Relaxed structures: Hf2ZrSnSe8

In Hf2ZrSnSe8, one Se atom in 16 (site 3 of 4) was replaced by As or Sb. All runs used one cell of 24 atoms, in which the atoms and the lattice relaxed.

Hf2ZrSnSe8 (P2/m), relaxed in r2SCAN+D3(BJ) (our DFT code):
{"group": "P2/m", "cell": {"a": 6.576, "b": 3.772, "c": 12.431, "beta": 90.71}, "sites": [["Hf", "1c", 0, 0, 0.5], ["Hf", "1h", 0.5, 0.5, 0.5], ["Se", "2m", 0.3302, 0, 0.3756], ["Se", "2m", 0.3377, 0, 0.8718], ["Se", "2n", 0.1661, 0.5, 0.1274], ["Se", "2n", 0.1703, 0.5, 0.6238], ["Sn", "1a", 0, 0, 0], ["Zr", "1e", 0.5, 0.5, 0]]}

Hf2ZrSnSe8 (P2/m), relaxed in r2SCAN+D3(BJ)-ATM (our DFT code):
{"group": "P2/m", "cell": {"a": 6.586, "b": 3.776, "c": 12.522, "beta": 90.74}, "sites": [["Hf", "1c", 0, 0, 0.5], ["Hf", "1h", 0.5, 0.5, 0.5], ["Se", "2m", 0.33, 0, 0.3765], ["Se", "2m", 0.3375, 0, 0.8728], ["Se", "2n", 0.1663, 0.5, 0.1265], ["Se", "2n", 0.1704, 0.5, 0.623], ["Sn", "1a", 0, 0, 0], ["Zr", "1e", 0.5, 0.5, 0]]}

Hf2ZrSnSe8 (P2/m), relaxed in rev-vdW-DF2 (CP2K):
{"group": "P2/m", "cell": {"a": 6.628, "b": 3.782, "c": 12.422, "beta": 90.52}, "sites": [["Hf", "1c", 0, 0, 0.5], ["Hf", "1h", 0.5, 0.5, 0.5], ["Se", "2m", 0.3306, 0, 0.3743], ["Se", "2m", 0.342, 0, 0.8683], ["Se", "2n", 0.1698, 0.5, 0.6253], ["Se", "2n", 0.1745, 0.5, 0.1318], ["Sn", "1a", 0, 0, 0], ["Zr", "1e", 0.5, 0.5, 0]]}

As substituting for Se (site 3 of 4) in Hf2ZrSnSe8 (P2/m), 1 in 16, relaxed in r2SCAN+D3(BJ) (our DFT code):
24
Lattice="0 -7.5284 0 6.565 -3.7642 0.0481 0.0897 3.7642 12.4216" pbc="T T T"
Zr 3.253 -5.646 0.087
Zr 3.29 -1.882 0.135
Se 5.605 -9.411 1.542
Se 5.469 -5.646 1.623
Se 2.245 -7.527 1.676
Se 2.245 -3.765 1.676
Se 4.429 -7.531 4.701
Se 1.144 -5.646 4.686
Se 4.429 -3.761 4.701
Se 1.147 -1.882 4.689
Hf 3.321 -5.646 6.237
Hf 3.321 -1.882 6.243
Hf 6.601 -7.528 6.27
Hf 6.601 -3.764 6.27
Se 5.49 -5.646 7.804
Se 2.213 -3.768 7.781
Se 5.494 -1.882 7.808
Se 2.213 0.004 7.781
As 1.22 1.882 10.729
Se 1.239 -1.882 10.812
Se 4.328 -3.78 10.866
Se 4.328 0.016 10.866
Sn 0.116 0.058 12.327
Sn 0.116 3.706 12.327

As substituting for Se (site 3 of 4) in Hf2ZrSnSe8 (P2/m), 1 in 16, relaxed in rVV10 (our DFT code):
24
Lattice="0 -7.6283 0 6.679 -3.8142 0.0483 0.0917 3.8142 12.4026" pbc="T T T"
Zr 3.284 -5.721 0.139
Zr 3.383 -1.907 0.23
Se 5.722 -9.535 1.578
Se 5.544 -5.721 1.645
Se 2.28 -7.634 1.72
Se 2.28 -3.808 1.72
Se 4.514 -7.633 4.666
Se 1.168 -5.721 4.655
Se 4.514 -3.81 4.666
Se 1.173 -1.907 4.661
Hf 3.384 -5.721 6.223
Hf 3.386 -1.907 6.231
Hf 6.719 -7.628 6.264
Hf 6.719 -3.814 6.264
Se 5.586 -5.721 7.822
Se 2.255 -3.82 7.795
Se 5.593 -1.907 7.832
Se 2.255 0.006 7.795
Se 1.316 -1.907 10.737
As 1.345 1.907 10.66
Se 4.345 -3.838 10.824
Se 4.345 0.024 10.824
Sn 6.748 -3.748 12.279
Sn 6.748 -0.066 12.279

As substituting for Se (site 3 of 4) in Hf2ZrSnSe8 (P2/m), 1 in 16, relaxed in r2SCAN+D3(BJ)-ATM (our DFT code):
24
Lattice="0 -7.5241 0 6.5858 -3.7621 0.0418 0.0774 3.7621 12.5003" pbc="T T T"
Zr 3.266 -5.643 0.1
Zr 3.293 -1.881 0.141
Se 5.627 -9.405 1.531
Se 5.489 -5.643 1.619
Se 2.245 -7.523 1.675
Se 2.245 -3.763 1.675
Se 4.439 -7.527 4.738
Se 1.144 -5.643 4.725
Se 4.439 -3.759 4.738
Se 1.147 -1.881 4.729
Hf 6.618 -7.524 6.303
Hf 3.327 -5.643 6.274
Hf 6.618 -3.762 6.303
Hf 3.327 -1.881 6.28
Se 5.503 -5.643 7.837
Se 2.216 -3.766 7.818
Se 5.507 -1.881 7.842
Se 2.216 0.004 7.818
As 1.221 1.881 10.809
Se 4.329 -3.777 10.943
Se 1.239 -1.881 10.888
Se 4.329 0.015 10.943
Sn 0.086 0.059 12.388
Sn 0.086 3.703 12.388

As substituting for Se (site 3 of 4) in Hf2ZrSnSe8 (P2/m), 1 in 16, relaxed in rev-vdW-DF2 (CP2K):
24
Lattice="0 -7.5518 0 6.5986 -3.7759 0.0409 0.0759 3.7759 12.5087" pbc="T T T"
Zr 3.232 -5.664 0.135
Zr 3.323 -1.888 0.226
Se 5.631 -9.44 1.584
Se 5.465 -5.664 1.647
Se 2.244 -7.554 1.734
Se 2.244 -3.774 1.734
Se 4.46 -7.556 4.718
Se 1.156 -5.664 4.711
Se 4.46 -3.772 4.718
Se 1.158 -1.888 4.715
Hf 3.35 -5.664 6.275
Hf 0.045 -3.775 6.265
Hf 3.351 -1.888 6.279
Hf 0.045 -0.001 6.265
Se 2.233 -3.78 7.836
Se 2.233 0.004 7.836
Se 5.525 -5.664 7.862
Se 5.53 -1.888 7.869
As 1.315 1.888 10.746
Se 1.282 -1.888 10.827
Se 4.251 -3.802 10.918
Se 4.251 0.026 10.918
Sn 6.655 -3.709 12.388
Sn 6.655 -0.067 12.388

Sb substituting for Se (site 3 of 4) in Hf2ZrSnSe8 (P2/m), 1 in 16, relaxed in r2SCAN+D3(BJ) (our DFT code):
24
Lattice="0 -7.5414 0 6.5844 -3.7707 0.0301 0.0599 3.7707 12.6392" pbc="T T T"
Zr 3.219 -5.656 0.103
Zr 3.404 -1.885 0.305
Se 5.658 -9.427 1.632
Se 5.434 -5.656 1.637
Se 2.203 -7.544 1.698
Se 2.203 -3.768 1.698
Se 4.432 -7.542 4.764
Se 1.136 -5.656 4.768
Se 4.432 -3.77 4.764
Se 1.134 -1.885 4.764
Hf 6.61 -7.539 6.328
Hf 3.324 -5.656 6.303
Hf 6.61 -3.773 6.328
Hf 3.325 -1.885 6.296
Se 2.218 -3.768 7.844
Se 2.218 -0.002 7.844
Se 5.5 -5.656 7.87
Se 5.5 -1.885 7.869
Sb 1.305 1.885 10.727
Se 1.214 -1.885 11.041
Se 4.262 -3.823 11.123
Se 4.262 0.052 11.123
Sn 0.063 0.056 12.601
Sn 0.063 3.715 12.601

Sb substituting for Se (site 3 of 4) in Hf2ZrSnSe8 (P2/m), 1 in 16, relaxed in rVV10 (our DFT code) (doubtful: this method may have relaxed the cell to another structure than the given one):
24
Lattice="0 -7.6305 0 6.7463 -3.8153 -0.0699 -0.1313 3.8153 12.8156" pbc="T T T"
Zr 3.154 -5.723 0.154
Zr 3.46 -1.908 0.551
Se 5.411 -5.723 1.561
Se 5.776 -9.538 1.653
Se 2.14 -7.608 1.78
Se 2.14 -3.838 1.78
Se 4.468 -7.632 4.714
Se 4.468 -3.814 4.714
Se 1.07 -5.723 4.786
Se 1.07 -1.908 4.778
Hf 3.341 -5.723 6.278
Hf 3.344 -1.908 6.28
Hf -0.042 -3.811 6.355
Hf -0.042 -0.004 6.355
Se 5.575 -5.723 7.863
Se 2.229 -3.807 7.855
Se 5.589 -1.908 7.877
Se 2.229 -0.008 7.855
Sb 1.798 1.908 10.738
Se 1.08 -1.908 11.105
Se 3.967 -3.96 11.28
Se 3.967 0.145 11.28
Sn 6.594 -3.75 12.678
Sn 6.594 -0.066 12.678

Sb substituting for Se (site 3 of 4) in Hf2ZrSnSe8 (P2/m), 1 in 16, relaxed in r2SCAN+D3(BJ)-ATM (our DFT code):
24
Lattice="0 -7.549 0 6.5927 -3.7745 0.0296 0.0586 3.7745 12.7342" pbc="T T T"
Zr 3.226 -5.662 0.109
Zr 3.406 -1.887 0.312
Se 5.669 -9.436 1.628
Se 5.446 -5.662 1.635
Se 2.205 -7.551 1.701
Se 2.205 -3.773 1.701
Se 4.436 -7.549 4.811
Se 1.136 -5.662 4.814
Se 4.436 -3.774 4.811
Se 1.134 -1.887 4.811
Hf 3.327 -5.662 6.35
Hf 3.328 -1.887 6.343
Hf 6.618 -7.547 6.374
Hf 6.618 -3.776 6.374
Se 5.506 -5.662 7.915
Se 2.22 -3.772 7.889
Se 5.506 -1.887 7.914
Se 2.22 -0.002 7.889
Sb 1.309 1.887 10.822
Se 1.218 -1.887 11.137
Se 4.264 -3.826 11.22
Se 4.264 0.052 11.22
Sn 0.06 0.056 12.691
Sn 0.06 3.719 12.691

Sb substituting for Se (site 3 of 4) in Hf2ZrSnSe8 (P2/m), 1 in 16, relaxed in rev-vdW-DF2 (CP2K):
24
Lattice="0 -7.5568 0 6.6312 -3.7784 -0.0044 -0.0063 3.7784 12.7372" pbc="T T T"
Zr 3.203 -5.668 0.155
Zr 3.411 -1.889 0.387
Se 5.671 -9.446 1.669
Se 5.432 -5.668 1.651
Se 2.193 -7.552 1.758
Se 2.193 -3.783 1.758
Se 4.442 -7.558 4.755
Se 1.114 -5.668 4.784
Se 4.442 -3.777 4.755
Se 1.112 -1.889 4.78
Hf 3.333 -5.668 6.315
Hf 0.005 -3.778 6.338
Hf 3.33 -1.889 6.308
Hf 0.005 0 6.338
Se 5.521 -5.668 7.9
Se 2.222 -3.774 7.875
Se 5.524 -1.889 7.904
Se 2.222 -0.005 7.875
Sb 1.448 1.889 10.747
Se 1.211 -1.889 11.059
Se 4.139 -3.849 11.189
Se 4.139 0.07 11.189
Sn 6.593 -3.719 12.653
Sn 6.593 -0.06 12.653
